Relaxed structures: Mo2SSe3

In Mo2SSe3, one Se atom in 12 (site 1 of 3) was replaced by Cl or As. All runs used one cell of 24 atoms, in which the atoms and the lattice relaxed.

Mo2SSe3 (Pmn21), relaxed in PBE+D3(BJ) (GPAW):
{"group": "Pmn2_1", "cell": {"a": 3.243, "b": 5.613, "c": 12.574}, "sites": [["Mo", "2a", 0, 0.081, 0.7473], ["Mo", "2a", 0, 0.4122, 0.2478], ["S", "2a", 0, 0.0825, 0.1264], ["Se", "2a", 0, 0.0808, 0.3837], ["Se", "2a", 0, 0.4164, 0.8809], ["Se", "2a", 0, 0.4179, 0.6139]]}

Cl substituting for Se (site 1 of 3) in Mo2SSe3 (Pmn21), 1 in 12, relaxed in PBE+D3(BJ) (GPAW):
24
Lattice="-3.232 5.5993 0.0023 -3.232 -5.5993 -0.0023 3.232 0.0052 12.5356" pbc="T T T"
Se -1.616 3.267 1.413
Cl -1.616 -2.333 1.463
S -3.237 0.461 1.559
S 0.005 0.461 1.559
Mo -3.236 -3.305 3.094
Mo -4.848 -0.444 3.097
Mo -1.616 -0.431 3.088
Mo -3.228 2.294 3.096
Se -1.616 -2.327 4.778
Se -3.218 0.461 4.821
Se -0.014 0.461 4.821
Se -1.616 3.255 4.777
Se -0.001 -3.257 7.688
Se 0.001 2.343 7.691
S -1.616 -0.458 7.845
S 1.616 -0.457 7.846
Mo -1.616 -2.304 9.377
Mo -3.232 0.456 9.372
Mo 0 0.456 9.372
Mo -1.616 3.295 9.377
Se 0.002 -3.264 11.054
Se -1.616 -0.45 11.09
Se 1.616 -0.453 11.092
Se -0.002 2.335 11.057

As substituting for Se (site 1 of 3) in Mo2SSe3 (Pmn21), 1 in 12, relaxed in PBE+D3(BJ) (GPAW):
24
Lattice="-3.2527 5.6316 -0.0006 -3.2527 -5.6316 0.0006 3.2527 -0.0014 12.3344" pbc="T T T"
As -1.626 -2.352 1.348
Se -1.626 3.274 1.357
S -3.25 0.464 1.513
S -0.003 0.464 1.513
Mo -3.253 -3.315 3.019
Mo -4.879 -0.456 3.005
Mo -1.626 -0.455 3.011
Mo -3.252 2.317 3.019
Se -1.626 -2.347 4.678
Se -3.262 0.448 4.726
Se 0.01 0.448 4.726
Se -1.626 3.294 4.685
Se -0.003 -3.28 7.576
Se 0.003 2.352 7.575
S -1.626 -0.464 7.741
S 1.626 -0.46 7.736
Mo -1.626 3.311 9.248
Mo -1.626 -2.322 9.259
Mo -3.254 0.457 9.256
Mo 0.001 0.457 9.256
Se 0.011 -3.279 10.923
Se -0.011 2.353 10.923
Se -1.626 -0.455 10.957
Se 1.626 -0.468 10.962
